CaHfNb2O8 (I-4m2)

This crystal was modelled from CaZrV2O8 (I-4m2) by replacing V by Nb, then replacing Zr by Hf.

Method
HSE06: hybrid DFT (VASP), gave the structure
r2SCAN: meta-GGA DFT (VASP), relaxed for itself
MACE-MPA-0: machine-learned potential, relaxed for itself

Computing times, on virtual CPUs of a shared Intel Xeon server
Method | k-points | One run
HSE06 (VASP) | 2×2×2 | 6.9 min on 6 CPUs
r2SCAN (VASP) | 5×5×5 | 4.7 min on 1 CPU
SCAN+rVV10 (VASP) | 5×5×5 | 5.6 min on 1 CPU
rSCAN (VASP) | 5×5×5 | 4 min on 2 CPUs
DD-r2SCANH (VASP) | 3×3×3 | 5 min on 16 CPUs
HSE06+BSE (VASP) | 5×5×5 | 20 min on 16 CPUs
MACE-MPA-0 | n/a | under 1 s on 1 CPU
One run is the wall time to compute the 12-atom cell from scratch, at fixed geometry with those k-points, plus any analysis of its bands, orbitals and charges, which differs between methods. One run of DD-r2SCANH (VASP) leaves out the run for its permittivity. Semilocal runs correct the energies, forces and stresses of HSE06 (VASP) for a coarse k-mesh, and a single run's time leaves them out. The time of a method with +BSE in its name includes its semilocal bands and screening, but not the run whose gap it borrows.

A machine-learned potential finds that this structure, once disturbed, distorts and gains at least 32 meV per atom. Optical values are for the mean permittivity over polarisations, from direct transitions, broadened by 0.1 eV or more, and lack excitons, local fields and phonons. They have a k-mesh of their own (8×8×8), which can leave them a few per cent off. For HSE06 they come from its own bands, often on a coarser mesh. The onset of absorption is not the band gap. In tests on known crystals, it was typically 23% too low in PBEsol and 8% too low in r2SCAN, but 9% too high with the hybrid HSE06. In tests on transparent crystals, the index at 589 nm was typically 11% too high in PBEsol and 6% too high in r2SCAN, and 3 or 4% off with the hybrid HSE06. The HSE06 k-mesh is coarse, which can put its gap about 0.1 eV off.

Structure
data_CaHfNb2O8
_symmetry_space_group_name_H-M 'I-4m2'
_symmetry_Int_Tables_number 119
_cell_length_a 7.11
_cell_length_b 7.11
_cell_length_c 6.462
_cell_angle_alpha 90
_cell_angle_beta 90
_cell_angle_gamma 90
loop_
_atom_site_label
_atom_site_fract_x
_atom_site_fract_y
_atom_site_fract_z
O1 0.2077 0 0.3316
O2 0 0.3178 0.0499
Ca1 0 0 0
Nb1 0 0 0.5
Nb2 0 0.5 0.25
Hf1 0.5 0 0.25

Ca has 8 O at 2.28 to 2.60 Å; Hf has 8 O at 2.14 to 2.33 Å; Nb has 4 O at 1.83 Å.

Properties
Property | HSE06 | r2SCAN | MACE-MPA-0
Band gap (eV) | 5.02 | 3.87 | n/a
Formation energy (eV/atom) | −3.037 | −3.181 | −2.983
Volume per atom (Å³) | 13.61 | 13.66 | 14.19
Onset of strong absorption (10 per μm), in eV | 6.00 | 4.83 | n/a
Reflectance at 589 nm (%) | 10.8 | 13.3 | n/a
Refractive index at 589 nm | 1.98 | 2.15 | n/a

In HSE06 the gap is direct; the valence edge is mainly O p; the conduction edge is mainly Nb d and Hf d. Excitons were added by the Bethe-Salpeter equation (HSE06+BSE, in VASP), on r2SCAN bands moved rigidly to the gap of HSE06. In tests, such excitons' binding energies lay 10 to 90% above those of published calculations. The ions are held still. In a polar crystal their screening weakens the real binding, at times severalfold if it is well under 1 eV. The equation's k-mesh and limited bands can put its refractive index 5% off, or 10% near the absorption edge. HSE06's gap is often 1 to 3 eV too narrow in a wide-gap crystal, and about 1 eV in a thin film, which puts the excitons too low by as much, and an index up to 15% too high. In HSE06+BSE, the lowest direct exciton's binding energy is 0.63 eV and the mean refractive index at 589 nm is 2.07. The binding energy counts from the smallest direct gap, and that exciton is dark or weak.

Stability
At 0 K, MACE-MPA-0 finds it unstable against strain.